Computed properties of K4Au4SeS3 (Pm)

This crystal was modelled from KCuS (Pnma) by replacing Cu by Au, then replacing 25% of the S by Se in an ordered pattern.

Our DFT code relaxed the cell in r2SCAN, with our DFT code's soft PAW datasets, plane waves to 500 eV, Gaussian smearing of 0.02 eV. That geometry also served for G0W0@HSE06 (VASP). A copy was also relaxed with PBEsol (our DFT code).

Computing times, on virtual CPUs of a shared AMD EPYC server
Method | k-points | One run
r2SCAN (our DFT code) | 3×4×4 | 1.7 min on 1 CPU
PBEsol (our DFT code) | 3×4×4 | 67 s on 1 CPU
r2SCAN+SOC (our DFT code) | 3×4×4 | 73 s on 4 CPUs
HSE06 (our DFT code) | 2×3×2 | 97 s on 1 CPU
HSE12 (VASP) | 2×3×2 | not given
G0W0@HSE06 (VASP) | 1×2×2 | not given
evGW0@r2SCAN (VASP) | 1×2×2 | not given
One run is the wall time to compute the 12-atom cell from scratch, at fixed geometry with those k-points, plus any analysis of its bands, orbitals and charges, which differs between methods.

The G0W0@HSE06 gap is rough, as its basis and k-mesh aren't fully converged. The formation energy's elemental references include the S8 molecule.

The crystal is monoclinic (Pm). Its primitive cell in extended XYZ format, in Å:
12
Lattice="10.487 0 0.0567 0 6.1353 0 0.0333 0 5.8989" pbc="T T T"
Se 4.228 1.534 4.541
S 6.27 4.601 1.508
S 0.931 4.601 1.428
S 9.544 1.534 4.447
K 1.637 1.534 2.566
K 8.838 4.601 3.321
K 3.643 4.601 5.688
K 6.984 1.534 0.408
Au 10.502 0.001 5.914
Au 5.281 6.116 2.977
Au 5.281 3.087 2.977
Au 10.502 3.067 5.914

Band gap (eV): r2SCAN gives 2.38, G0W0@HSE06 gives 3.65, PBEsol gives 1.93
Formation energy (eV/atom): r2SCAN gives −0.870, PBEsol gives −0.718
Volume per atom (Å³): r2SCAN gives 31.63, PBEsol gives 31.15
Bulk modulus (GPa): PBEsol gives 13
Harmonic-mean electron mass (m_e): r2SCAN gives 0.457, PBEsol gives 0.392

In r2SCAN the gap is indirect. The self-consistent evGW0@r2SCAN in the program VASP gives a band gap of 3.56 eV.

At 0 K, r2SCAN finds a vibration that is very soft or unstable.